Relaxed structures: TiPtNiAl3

The amount of Mg in TiPtNiAl3 was varied, by putting it in place of one Ti atom in cells of 36 and 24 atoms. In each cell the atoms and the lattice relaxed.

TiPtNiAl3 (Amm2), relaxed in LAK (VASP):
{"group": "Amm2", "cell": {"a": 3.746, "b": 3.91, "c": 11.778}, "sites": [["Al", "2b", 0.5, 0, 0.1716], ["Al", "2b", 0.5, 0, 0.4955], ["Al", "2b", 0.5, 0, 0.8377], ["Ni", "2a", 0, 0, 0.3297], ["Pt", "2a", 0, 0, 0.996], ["Ti", "2a", 0, 0, 0.6695]]}

Mg substituting for Ti in TiPtNiAl3 (Amm2), 16.7% Mg, relaxed in PBEsol (VASP):
36
Lattice="-0.0002 5.8807 -5.864 0.0002 -5.8807 -5.864 -7.3075 -3.9202 0" pbc="T T T"
Ti -7.305 -5.859 -9.739
Al -5.468 -3.915 -9.705
Ti -3.654 -1.96 -9.711
Al -1.839 -0.006 -9.705
Ti -0.003 1.938 -9.739
Ni -3.592 -3.934 -7.867
Ni -3.716 0.014 -7.867
Ni -7.303 -7.82 -7.835
Al -5.497 -5.889 -7.784
Al -5.496 -1.954 -7.778
Al -1.812 -1.966 -7.778
Ni 0 0 -7.831
Al -1.811 1.969 -7.784
Ni -0.004 3.9 -7.835
Al -5.439 -3.913 -5.952
Al -1.869 -0.007 -5.952
Al -5.466 -7.86 -5.902
Pt -7.306 -5.873 -5.89
Pt -3.697 -5.886 -5.928
Al -1.836 -3.934 -5.905
Pt -3.654 -1.96 -5.941
Al -5.471 0.014 -5.905
Pt -3.61 1.966 -5.928
Pt -0.001 1.953 -5.89
Al -1.842 3.94 -5.902
Al -5.486 -5.904 -3.855
Ti -3.652 -3.937 -3.857
Al -1.843 -1.977 -3.855
Al -5.465 -1.943 -3.855
Ti -3.655 0.016 -3.857
Mg 0 0 -3.913
Al -1.822 1.984 -3.855
Ni -3.654 -1.96 -1.999
Al -5.472 -3.912 -1.902
Al -1.835 -0.008 -1.902
Pt 0 0 -0.063

Mg substituting for Ti in TiPtNiAl3 (Amm2), 25% Mg, relaxed in PBEsol (VASP):
24
Lattice="3.6392 -1.9651 5.8816 -3.6392 1.9651 5.8816 -0.0036 -7.8671 0" pbc="T T T"
Ti -0.008 -5.912 2.02
Ti 0.004 -1.955 2.02
Ni -0.002 -3.934 3.878
Ni 0 0 3.896
Al -1.828 -5.894 3.966
Al 1.842 -5.896 3.96
Al -1.845 -1.971 3.96
Al 1.825 -1.973 3.966
Al 1.854 -7.874 5.795
Pt 0.022 -5.895 5.818
Al -1.825 -3.944 5.844
Al 1.822 -3.923 5.844
Pt -0.025 -1.972 5.818
Al -1.857 0.007 5.795
Mg 0 0 7.82
Al -1.824 -5.884 7.906
Al 1.829 -5.881 7.907
Ti -0.002 -3.934 7.872
Al -1.833 -1.986 7.907
Al 1.821 -1.983 7.906
Ni 0.027 -5.87 9.788
Ni -0.03 -1.997 9.788
Pt -0.002 -3.934 11.746
Pt 0 0 11.705

Mg substituting for Ti in TiPtNiAl3 (Amm2), 25% Mg, relaxed in LAK (VASP):
24
Lattice="3.7114 -1.9721 5.9015 -3.7114 1.9721 5.9015 -0.0037 -7.8949 0" pbc="T T T"
Ti -0.001 -5.928 2.013
Ti -0.003 -1.967 2.013
Ni -0.002 -3.947 3.894
Ni 0 0 3.899
Al -1.875 -5.92 3.981
Al 1.88 -5.917 3.979
Al -1.884 -1.978 3.979
Al 1.871 -1.975 3.981
Al 1.875 -7.901 5.818
Al -1.878 0.006 5.818
Pt 0.016 -5.919 5.851
Al -1.865 -3.957 5.85
Al 1.861 -3.938 5.85
Pt -0.02 -1.976 5.851
Mg 0 0 7.845
Al -1.852 -5.914 7.925
Al 1.85 -5.912 7.935
Ti -0.002 -3.947 7.883
Al -1.854 -1.983 7.935
Al 1.849 -1.98 7.925
Ni 0.002 -5.903 9.826
Ni -0.006 -1.992 9.826
Pt -0.002 -3.947 11.797
Pt 0 0 11.764
